Relaxed structures: MgRhSb

In MgRhSb, every Rh atom was replaced by Co, Cu or Ir. Each began in the structure of MgRhSb, and the atoms and the lattice relaxed within its symmetry.

MgRhSb (F-43m), relaxed in LDA (VASP):
{"group": "F-43m", "cell": {"a": 6.136}, "sites": [["Mg", "4a", 0, 0, 0], ["Rh", "4c", 0.25, 0.25, 0.25], ["Sb", "4b", 0, 0, 0.5]]}

MgRhSb (F-43m), relaxed in mBEEF (VASP):
{"group": "F-43m", "cell": {"a": 6.16}, "sites": [["Mg", "4a", 0, 0, 0], ["Rh", "4c", 0.25, 0.25, 0.25], ["Sb", "4b", 0, 0, 0.5]]}

MgRhSb (F-43m), relaxed in HISS (our DFT code):
{"group": "F-43m", "cell": {"a": 6.165}, "sites": [["Mg", "4a", 0, 0, 0], ["Rh", "4c", 0.25, 0.25, 0.25], ["Sb", "4b", 0, 0, 0.5]]}

MgCoSb (F-43m), relaxed in mBEEF (VASP):
{"group": "F-43m", "cell": {"a": 5.958}, "sites": [["Co", "4c", 0.25, 0.25, 0.25], ["Mg", "4a", 0, 0, 0], ["Sb", "4b", 0, 0, 0.5]]}

MgCuSb (F-43m), relaxed in LDA (VASP):
{"group": "F-43m", "cell": {"a": 6.106}, "sites": [["Cu", "4c", 0.25, 0.25, 0.25], ["Mg", "4a", 0, 0, 0], ["Sb", "4b", 0, 0, 0.5]]}

MgCuSb (F-43m), relaxed in mBEEF (VASP):
{"group": "F-43m", "cell": {"a": 6.152}, "sites": [["Cu", "4c", 0.25, 0.25, 0.25], ["Mg", "4a", 0, 0, 0], ["Sb", "4b", 0, 0, 0.5]]}

MgCuSb (F-43m), relaxed in HISS (our DFT code):
{"group": "F-43m", "cell": {"a": 6.191}, "sites": [["Cu", "4c", 0.25, 0.25, 0.25], ["Mg", "4a", 0, 0, 0], ["Sb", "4b", 0, 0, 0.5]]}

MgIrSb (F-43m), relaxed in r2SCAN (our DFT code):
{"group": "F-43m", "cell": {"a": 6.217}, "sites": [["Ir", "4c", 0.25, 0.25, 0.25], ["Mg", "4a", 0, 0, 0], ["Sb", "4b", 0, 0, 0.5]]}

MgIrSb (F-43m), relaxed in PBEsol (our DFT code):
{"group": "F-43m", "cell": {"a": 6.201}, "sites": [["Ir", "4c", 0.25, 0.25, 0.25], ["Mg", "4a", 0, 0, 0], ["Sb", "4b", 0, 0, 0.5]]}

MgIrSb (F-43m), relaxed in LDA (VASP):
{"group": "F-43m", "cell": {"a": 6.168}, "sites": [["Ir", "4c", 0.25, 0.25, 0.25], ["Mg", "4a", 0, 0, 0], ["Sb", "4b", 0, 0, 0.5]]}

MgIrSb (F-43m), relaxed in mBEEF (VASP):
{"group": "F-43m", "cell": {"a": 6.167}, "sites": [["Ir", "4c", 0.25, 0.25, 0.25], ["Mg", "4a", 0, 0, 0], ["Sb", "4b", 0, 0, 0.5]]}

MgIrSb (F-43m), relaxed in HSE06 (our DFT code):
{"group": "F-43m", "cell": {"a": 6.202}, "sites": [["Ir", "4c", 0.25, 0.25, 0.25], ["Mg", "4a", 0, 0, 0], ["Sb", "4b", 0, 0, 0.5]]}

MgIrSb (F-43m), relaxed in HISS (our DFT code):
{"group": "F-43m", "cell": {"a": 6.182}, "sites": [["Ir", "4c", 0.25, 0.25, 0.25], ["Mg", "4a", 0, 0, 0], ["Sb", "4b", 0, 0, 0.5]]}

MgCuSb (F-43m), held on the lattice of MgRhSb, relaxed in r2SCAN (our DFT code):
{"group": "F-43m", "cell": {"a": 6.202}, "sites": [["Cu", "4c", 0.25, 0.25, 0.25], ["Mg", "4a", 0, 0, 0], ["Sb", "4b", 0, 0, 0.5]]}

MgCuSb (F-43m), held on the lattice of MgRhSb, relaxed in PBEsol (our DFT code):
{"group": "F-43m", "cell": {"a": 6.178}, "sites": [["Cu", "4c", 0.25, 0.25, 0.25], ["Mg", "4a", 0, 0, 0], ["Sb", "4b", 0, 0, 0.5]]}

MgCuSb (F-43m), held on the lattice of MgRhSb, relaxed in LDA (VASP):
{"group": "F-43m", "cell": {"a": 6.136}, "sites": [["Cu", "4c", 0.25, 0.25, 0.25], ["Mg", "4a", 0, 0, 0], ["Sb", "4b", 0, 0, 0.5]]}

MgCuSb (F-43m), held on the lattice of MgRhSb, relaxed in mBEEF (VASP):
{"group": "F-43m", "cell": {"a": 6.16}, "sites": [["Cu", "4c", 0.25, 0.25, 0.25], ["Mg", "4a", 0, 0, 0], ["Sb", "4b", 0, 0, 0.5]]}

MgCuSb (F-43m), held on the lattice of MgRhSb, relaxed in HSE06 (our DFT code):
{"group": "F-43m", "cell": {"a": 6.18}, "sites": [["Cu", "4c", 0.25, 0.25, 0.25], ["Mg", "4a", 0, 0, 0], ["Sb", "4b", 0, 0, 0.5]]}

MgCuSb (F-43m), held on the lattice of MgRhSb, relaxed in HISS (our DFT code):
{"group": "F-43m", "cell": {"a": 6.165}, "sites": [["Cu", "4c", 0.25, 0.25, 0.25], ["Mg", "4a", 0, 0, 0], ["Sb", "4b", 0, 0, 0.5]]}
